Relaxed structures: KScSn2O6

In KScSn2O6, every Sn atom was replaced by Zr, Nb or Hf. Each began in the structure of KScSn2O6, and the atoms and the lattice relaxed within its symmetry.

KScNb2O6 (Amm2), unstable to distortion according to a learned potential, relaxed in r2SCAN (VASP):
{"group": "Amm2", "cell": {"a": 7.953, "b": 5.545, "c": 5.873}, "sites": [["K", "2b", 0.5, 0, 0.0169], ["Nb", "4c", 0.2507, 0, 0.5126], ["O", "2a", 0, 0, 0.5232], ["O", "2b", 0.5, 0, 0.511], ["O", "8f", 0.2283, 0.2412, 0.7776], ["Sc", "2a", 0, 0, 0.8714]]}
